Crystal record: NiSe6F2 (C2/m)

This crystal was modelled from NiS6F2 (P-1) by replacing S by Se.

Structure relaxed by rev-vdW-DF2 in the program VASP. Also run on that structure: the hybrid HSE06 (VASP), r2SCAN+rVV10 (VASP) and the hybrid N12-SX (VASP).

Computing times, on virtual CPUs of a shared Intel Xeon server
Method | k-points | One run
rev-vdW-DF2 (VASP) | 9×5×5 | 3.1 min on 16 CPUs
r2SCAN+rVV10 (VASP) | 9×5×5 | 8.8 min on 8 CPUs
HSE06 (VASP) | 5×3×3 | 20 min on 16 CPUs
N12-SX (VASP) | 5×3×3 | 17 min on 16 CPUs
One run is the wall time to compute the 9-atom cell from scratch, at fixed geometry with those k-points, plus any analysis of its bands, orbitals and charges, which differs between methods. Semilocal runs correct the energies, forces and stresses of HSE06 (VASP) and N12-SX (VASP) for a coarse k-mesh, and a single run's time leaves them out.

The properties listed below are for a state with no moment on Ni. N12-SX is a screened hybrid of the Minnesota family, on a nonseparable gradient form that was fitted to molecules and solids. The HSE06 k-mesh is coarse, which can put its gap about 0.05 eV off.

{"space_group": "C2/m (No. 12)", "abc_angstrom": [8.333, 11.596, 4.163], "angles": [90, 106.22, 90], "sites": [["F", "4g", 0, 0.1573, 0], ["Se", "8j", 0.3729, 0.1582, 0.2991], ["Se", "4i", 0.2228, 0, 0.4871], ["Ni", "2a", 0, 0, 0]]}

Ni has 2 F at 1.82 and 2 Se at 2.34 Å.

Property | Method and value
Band gap (eV) | rev-vdW-DF2 gives 0.47, HSE06 gives 1.85, r2SCAN+rVV10 gives 0.77, N12-SX gives 1.94
Formation energy (eV/atom) | rev-vdW-DF2 gives −0.494
Volume per atom (Å³) | rev-vdW-DF2 gives 21.46
Harmonic-mean electron mass (m_e) | rev-vdW-DF2 gives 1.043
Harmonic-mean hole mass (m_e) | rev-vdW-DF2 gives 0.72, r2SCAN+rVV10 gives 0.78

In rev-vdW-DF2 the gap is indirect; the valence edge is mainly Se p and Ni d; the conduction edge is mainly Ni d and Se p. In Quantum ESPRESSO, rev-vdW-DF2 gives a band gap of 0.60 eV. Local-orbital LDA in the program SIESTA disagrees on the volume per atom, giving 19.36 Å³.